Crystal record: Cd3Zn3SeTe5 (P2/m)

This crystal was modelled from Pb3Zn3SeTe5 (P2/m; itself made from PbTe by substitution) by replacing Pb by Cd.

Structure relaxed by r2SCAN in the program VASP. Relaxed separately: PBEsol (VASP) and the machine-learned potential PET-OMAD-S.

Computing times, on virtual CPUs of a shared Intel Xeon server
Method | k-points | One run
r2SCAN (VASP) | 5×8×3 | not given
r2SCAN (GPAW) | 5×8×3 | 8 min on 8 CPUs
PBEsol (VASP) | 5×8×3 | not given
HSE06 (VASP) | 3×4×2 | not given
PET-OMAD-S | n/a | under 1 s on 1 CPU
One run is the wall time to compute the 12-atom cell from scratch, at fixed geometry with those k-points, plus any analysis of its bands, orbitals and charges, which differs between methods.

A machine-learned potential finds that this structure, once disturbed, distorts and gains at least 109 meV per atom. The density of states is a broadened average over interpolated bands, and can be 20% or more from the value at the Fermi level itself.

data_Cd3Zn3SeTe5
_symmetry_space_group_name_H-M 'P2/m'
_symmetry_Int_Tables_number 10
_cell_length_a 7.172
_cell_length_b 4.149
_cell_length_c 10.235
_cell_angle_alpha 90
_cell_angle_beta 91.86
_cell_angle_gamma 90
loop_
_atom_site_label
_atom_site_fract_x
_atom_site_fract_y
_atom_site_fract_z
Zn1 0.8547 0.5 0.1384
Zn2 0 0 0.5
Se1 0 0 0
Te1 0.5 0.5 0
Te2 0.3273 0 0.6594
Te3 0.1247 0.5 0.325
Cd1 0.324 0 0.1727
Cd2 0.5 0.5 0.5

Property | r2SCAN | PBEsol | PET-OMAD-S
Formation energy (eV/atom) | −0.327 | −0.221 | −0.228
Volume per atom (Å³) | 25.36 | 24.27 | 24.10
Bulk modulus (GPa) | n/a | n/a | 56
Density of states within 0.4 eV of E_F (states/eV per atom) | 0.29 | 0.38 | n/a

It has no band gap in r2SCAN, and the states at the Fermi level are mainly Te p.

At 0 K, PET-OMAD-S finds it unstable, with imaginary vibration at the zone centre (down to 55i cm⁻¹).